Relaxed structures: AgInS2

In AgInS2, every Ag atom was replaced by K or Au. Each began in the structure of AgInS2, and the atoms and the lattice relaxed within its symmetry.

AgInS2 (Pna21), relaxed in r2SCAN (VASP):
{"group": "Pna2_1", "cell": {"a": 7.046, "b": 8.291, "c": 6.742}, "sites": [["Ag", "4a", 0.0884, 0.1244, 0.0066], ["In", "4a", 0.0771, 0.6259, 0.0016], ["S", "4a", 0.0722, 0.6217, 0.37], ["S", "4a", 0.089, 0.1282, 0.3848]]}

KInS2 (Pna21), relaxed in PBEsol (VASP):
{"group": "Pna2_1", "cell": {"a": 6.471, "b": 10.659, "c": 6.473}, "sites": [["In", "4a", 0.0538, 0.6251, 0.0027], ["K", "4a", 0.0021, 0.8755, 0.4487], ["S", "4a", 0.0129, 0.5892, 0.3809], ["S", "4a", 0.073, 0.1626, 0.4307]]}

AuInS2 (Pna21), relaxed in PBEsol (VASP):
{"group": "Pna2_1", "cell": {"a": 7.166, "b": 8.108, "c": 6.515}, "sites": [["Au", "4a", 0.2025, 0.1367, 0.0682], ["In", "4a", 0.1015, 0.6204, 0.9632], ["S", "4a", 0.0443, 0.643, 0.3483], ["S", "4a", 0.0541, 0.1105, 0.3833]]}

KInS2 (Pccn), held on the lattice of AgInS2, relaxed in r2SCAN (VASP):
{"group": "Pccn", "cell": {"a": 6.742, "b": 8.292, "c": 7.046}, "sites": [["In", "4c", 0.25, 0.25, 0.5], ["K", "4d", 0.25, 0.75, 0], ["S", "8e", 0.0748, 0.088, 0.75]]}

KInS2 (Pccn), held on the lattice of AgInS2, relaxed in PBEsol (VASP):
{"group": "Pccn", "cell": {"a": 6.675, "b": 8.173, "c": 6.997}, "sites": [["In", "4c", 0.25, 0.25, 0.4999], ["K", "4d", 0.25, 0.75, 0.0001], ["S", "8e", 0.073, 0.0851, 0.7499]]}
